Relaxed structures: Ba2LaSbO6

One point defect at a time was put into Ba2LaSbO6: Sb vacancy; Sb-on-La antisite. The perfect cell has 40 atoms. Its lattice was held, and the atoms relaxed.

A neutral Sb vacancy in Ba2LaSbO6 (R-3), 40-atom cell, relaxed in PBEsol:
{"group": "R-3", "cell": {"a": 12.229, "c": 14.73}, "sites": [["Ba", "6c", 0, 0, 0.2533], ["Ba", "18f", 0.0063, 0.5029, 0.2515], ["La", "3a", 0, 0, 0], ["La", "9e", 0, 0.5, 0], ["O", "18f", 0.0119, 0.2281, 0.7591], ["O", "18f", 0.021, 0.7332, 0.7499], ["O", "18f", 0.0564, 0.8754, 0.9102], ["O", "18f", 0.0734, 0.1767, 0.4152], ["Sb", "9d", 0, 0.5, 0.5]]}

A neutral Sb-on-La antisite in Ba2LaSbO6 (R-3), 40-atom cell, relaxed in PBEsol:
{"group": "R-3", "cell": {"a": 12.229, "c": 14.73}, "sites": [["Ba", "6c", 0, 0, 0.2512], ["Ba", "18f", 0.0062, 0.5031, 0.7476], ["La", "9e", 0, 0.5, 0], ["O", "18f", 0.0096, 0.7298, 0.7608], ["O", "18f", 0.0196, 0.2354, 0.7506], ["O", "18f", 0.044, 0.1513, 0.4211], ["O", "18f", 0.0708, 0.8941, 0.9137], ["Sb", "3a", 0, 0, 0], ["Sb", "3b", 0, 0, 0.5], ["Sb", "9d", 0, 0.5, 0.5]]}
